Relaxed structures: Ni7Ge2Si2

In Ni7Ge2Si2, every Ni atom was replaced by Pd or Ir. Each began in the structure of Ni7Ge2Si2, and the atoms and the lattice relaxed within its symmetry.

Pd7Ge2Si2 (P3m1), unstable to distortion according to a learned potential, relaxed in r2SCAN (VASP):
{"group": "P3m1", "cell": {"a": 3.979, "c": 12.804}, "sites": [["Ge", "1a", 0, 0, 0.8091], ["Ge", "1c", "2/3", "1/3", 0.5393], ["Pd", "1a", 0, 0, 0.4684], ["Pd", "1b", "1/3", "2/3", 0.0922], ["Pd", "1b", "1/3", "2/3", 0.3423], ["Pd", "1b", "1/3", "2/3", 0.6124], ["Pd", "1b", "1/3", "2/3", 0.8852], ["Pd", "1c", "2/3", "1/3", 0.2163], ["Pd", "1c", "2/3", "1/3", 0.7404], ["Si", "1a", 0, 0, 0.2749], ["Si", "1c", "2/3", "1/3", 0.0195]]}

Pd7Ge2Si2 (P3m1), unstable to distortion according to a learned potential, relaxed in PBEsol (VASP):
{"group": "P3m1", "cell": {"a": 4.019, "c": 12.129}, "sites": [["Ge", "1a", 0, 0, 0.8078], ["Ge", "1c", "2/3", "1/3", 0.5347], ["Pd", "1a", 0, 0, 0.4713], ["Pd", "1b", "1/3", "2/3", 0.0977], ["Pd", "1b", "1/3", "2/3", 0.3442], ["Pd", "1b", "1/3", "2/3", 0.614], ["Pd", "1b", "1/3", "2/3", 0.8834], ["Pd", "1c", "2/3", "1/3", 0.2197], ["Pd", "1c", "2/3", "1/3", 0.7432], ["Si", "1a", 0, 0, 0.2695], ["Si", "1c", "2/3", "1/3", 0.0144]]}

Ir7Ge2Si2 (P3m1), unstable to distortion according to a learned potential, relaxed in r2SCAN (VASP):
{"group": "P3m1", "cell": {"a": 4.07, "c": 11.649}, "sites": [["Ge", "1a", 0, 0, 0.7265], ["Ge", "1c", "2/3", "1/3", 0.5056], ["Ir", "1a", 0, 0, 0.4936], ["Ir", "1b", "1/3", "2/3", 0.1053], ["Ir", "1b", "1/3", "2/3", 0.3465], ["Ir", "1b", "1/3", "2/3", 0.6449], ["Ir", "1b", "1/3", "2/3", 0.8959], ["Ir", "1c", "2/3", "1/3", 0.2137], ["Ir", "1c", "2/3", "1/3", 0.7886], ["Si", "1a", 0, 0, 0.2775], ["Si", "1c", "2/3", "1/3", 0.002]]}

Ir7Ge2Si2 (P3m1), unstable to distortion according to a learned potential, relaxed in PBEsol (VASP):
{"group": "P3m1", "cell": {"a": 4.077, "c": 11.441}, "sites": [["Ge", "1a", 0, 0, 0.7282], ["Ge", "1c", "2/3", "1/3", 0.5042], ["Ir", "1a", 0, 0, 0.4944], ["Ir", "1b", "1/3", "2/3", 0.1071], ["Ir", "1b", "1/3", "2/3", 0.3497], ["Ir", "1b", "1/3", "2/3", 0.643], ["Ir", "1b", "1/3", "2/3", 0.8936], ["Ir", "1c", "2/3", "1/3", 0.2169], ["Ir", "1c", "2/3", "1/3", 0.7858], ["Si", "1a", 0, 0, 0.2751], ["Si", "1c", "2/3", "1/3", 0.0021]]}

Ir7Ge2Si2 (P3m1), held on the lattice of Ni7Ge2Si2, relaxed in r2SCAN (VASP):
{"group": "P3m1", "cell": {"a": 3.889, "c": 9.837}, "sites": [["Ge", "1a", 0, 0, 0.782], ["Ge", "1c", "2/3", "1/3", 0.5002], ["Ir", "1a", 0, 0, 0.4954], ["Ir", "1b", "1/3", "2/3", 0.1146], ["Ir", "1b", "1/3", "2/3", 0.3668], ["Ir", "1b", "1/3", "2/3", 0.6253], ["Ir", "1b", "1/3", "2/3", 0.8819], ["Ir", "1c", "2/3", "1/3", 0.2368], ["Ir", "1c", "2/3", "1/3", 0.7523], ["Si", "1a", 0, 0, 0.2464], ["Si", "1c", "2/3", "1/3", 0.9983]]}

Ir7Ge2Si2 (P3m1), held on the lattice of Ni7Ge2Si2, relaxed in PBEsol (VASP):
{"group": "P3m1", "cell": {"a": 3.886, "c": 9.784}, "sites": [["Ge", "1a", 0, 0, 0.7847], ["Ge", "1c", "2/3", "1/3", 0.499], ["Ir", "1a", 0, 0, 0.4959], ["Ir", "1b", "1/3", "2/3", 0.1152], ["Ir", "1b", "1/3", "2/3", 0.3674], ["Ir", "1b", "1/3", "2/3", 0.6254], ["Ir", "1b", "1/3", "2/3", 0.8816], ["Ir", "1c", "2/3", "1/3", 0.2381], ["Ir", "1c", "2/3", "1/3", 0.7514], ["Si", "1a", 0, 0, 0.2428], ["Si", "1c", "2/3", "1/3", 0.9984]]}
